Relaxed structures: Ge7Si3

A uniaxial stress strained Ge7Si3 along [0001]. Positive strain is tensile. Indices refer to the conventional cell of the ordered crystal (R3m). On the cubic axes of the simpler crystal in which Si and Ge aren't told apart, [0001] is of the type <111>. The atoms and the rest of the lattice relaxed, so that the only stress is the imposed one.

Ge7Si3 (R3m), +1.5% uniaxial strain along [0001], relaxed in PBE (GPAW):
{"group": "R3m", "cell": {"a": 4.003, "c": 49.824}, "sites": [["Ge", "3a", 0, 0, 0.049], ["Ge", "3a", 0, 0, 0.3999], ["Ge", "3a", 0, 0, 0.4504], ["Ge", "3a", 0, 0, 0.5994], ["Ge", "3a", 0, 0, 0.8014], ["Ge", "3a", 0, 0, 0.852], ["Ge", "3a", 0, 0, 0.9984], ["Si", "3a", 0, 0, 0.2017], ["Si", "3a", 0, 0, 0.2496], ["Si", "3a", 0, 0, 0.6487]]}

Ge7Si3 (R3m), +3% uniaxial strain along [0001], relaxed in PBE (GPAW):
{"group": "R3m", "cell": {"a": 3.996, "c": 50.56}, "sites": [["Ge", "3a", 0, 0, 0.0489], ["Ge", "3a", 0, 0, 0.4], ["Ge", "3a", 0, 0, 0.4503], ["Ge", "3a", 0, 0, 0.5995], ["Ge", "3a", 0, 0, 0.8015], ["Ge", "3a", 0, 0, 0.8519], ["Ge", "3a", 0, 0, 0.9984], ["Si", "3a", 0, 0, 0.2019], ["Si", "3a", 0, 0, 0.2494], ["Si", "3a", 0, 0, 0.6485]]}

Ge7Si3 (R3m), +4.5% uniaxial strain along [0001], relaxed in PBE (GPAW):
{"group": "R3m", "cell": {"a": 3.99, "c": 51.296}, "sites": [["Ge", "3a", 0, 0, 0.0016], ["Ge", "3a", 0, 0, 0.1482], ["Ge", "3a", 0, 0, 0.1984], ["Ge", "3a", 0, 0, 0.4005], ["Ge", "3a", 0, 0, 0.5498], ["Ge", "3a", 0, 0, 0.5999], ["Ge", "3a", 0, 0, 0.9514], ["Si", "3a", 0, 0, 0.3517], ["Si", "3a", 0, 0, 0.7507], ["Si", "3a", 0, 0, 0.798]]}

Ge7Si3 (R3m), +4.5% uniaxial strain along [0001], other dimensions held, relaxed in PBE (GPAW):
{"group": "Cm", "cell": {"a": 6.947, "b": 4.013, "c": 17.254, "beta": 97.68}, "sites": [["Ge", "2a", 0.0017, 0, 0.0049], ["Ge", "2a", 0.0497, 0.5, 0.6492], ["Ge", "2a", 0.1, 0.5, 0.7999], ["Ge", "2a", 0.148, 0, 0.4443], ["Ge", "2a", 0.1984, 0, 0.5952], ["Ge", "2a", 0.4006, 0, 0.2016], ["Ge", "2a", 0.4513, 0.5, 0.8539], ["Si", "2a", 0.2507, 0.5, 0.252], ["Si", "2a", 0.298, 0.5, 0.3941], ["Si", "2a", 0.3517, 0, 0.055]]}
